Trigonal AgFeInF6 from first principles

The starting structure is that of LiZnInF6 (P321), with Zn replaced by Fe, and Li replaced by Ag.

Method
VASP relaxed the atoms and the lattice in PBE+U, with PBE PAW potentials (F, Fe_pv, Ag, In_d), a 520 eV cutoff, Gaussian smearing of 0.05 eV, U = 5.3 eV on Fe d and 3×3×5 k-points along the computed cell's own vectors. r2SCAN was run once at that geometry, with no U, from the same starting spins. The spins are collinear and spin–orbit coupling is left out, so no moment has an orbital part. An atom's moment is the part within a sphere round it, so the atoms' moments needn't add up to the cell's. In a test, such moments on V to Ni lay typically 0.2 to 0.4 μB from measured ordered moments. In a test, a search of spin orders like the one below ended with antiparallel spins for three in four known antiferromagnets, and with parallel ones for seven in eight ferromagnets.

Computing times, on virtual CPUs of a shared server
Method | k-points | Work | Runs | Total CPU time
PBE+U (VASP) | 3×3×5 | 1 cell of 27 atoms, relaxed | 4 | 18 h
r2SCAN (VASP) | 3×3×5 | 1 cell of 27 atoms, fixed geometry | 1 | 3.1 h
A total includes any relaxation, mostly from another method's geometry, and further runs for band edges, spin states, other properties or references, whose cells and meshes can differ.

The PBE+U formation energy is against the pure elements, each relaxed by the same method but with no U on Fe. It includes the fitted corrections of Wang et al. (2021) that the Materials Project uses: −0.462 eV for each F and −2.256 eV for each Fe. In a test on known compounds, such values lay typically 0.05 eV per atom from measured enthalpies, and over 0.18 in one case of ten. It doesn't show whether the crystal is stable against other compounds.

Structure
The crystal is trigonal, P321 (No. 150), with a = 9.619 Å, c = 5.033 Å. These and the sites are of the conventional cell, and the computed one has 27 atoms.

Element | Site | Position | Spin moment in PBE+U (μB) | Spin moment in r2SCAN (μB)
F | 6g | 0.1257, 0.5659, 0.2535 | 0.01 | 0.02
F | 6g | 0.0797, 0.2155, 0.2174 | 0.01 | 0.02
F | 6g | 0.4644, 0.1955, 0.2521 | 0.02 | 0.04
Fe | 3e | 0, 0.3593, 0 | 3.79 | 3.73
Ag | 3f | 0, 0.6975, 1/2 | 0.00 | 0.01
In | 1a | 0, 0, 0 | 0.00 | 0.00
In | 2d | 1/3, 2/3, 0.4970 | 0.02 | 0.02

Results
Property | Method and value
Net spin moment of the 27-atom cell | PBE+U gives 12.00 μB, r2SCAN gives 12.04 μB
Formation energy | PBE+U gives −2.374 eV/atom
Volume | PBE+U gives 14.94 Å³ per atom

In PBE+U the state given has parallel spins, and a gap at the computed k-points. Its spins started with sizes of 5 μB on Fe. The crystal was first relaxed from a start with parallel spins, and one other pattern of signs was then tried at that geometry. The first state is the one given. The other had antiparallel spins that don't cancel, with a net moment of 4.00 μB for this cell, and lay within 1 meV per atom of Fe of it, above or below. So small a difference leaves the true order open. The relaxation kept the symmetry of the atoms and their starting spins. Any distortions of under 0.02 Å were then averaged out.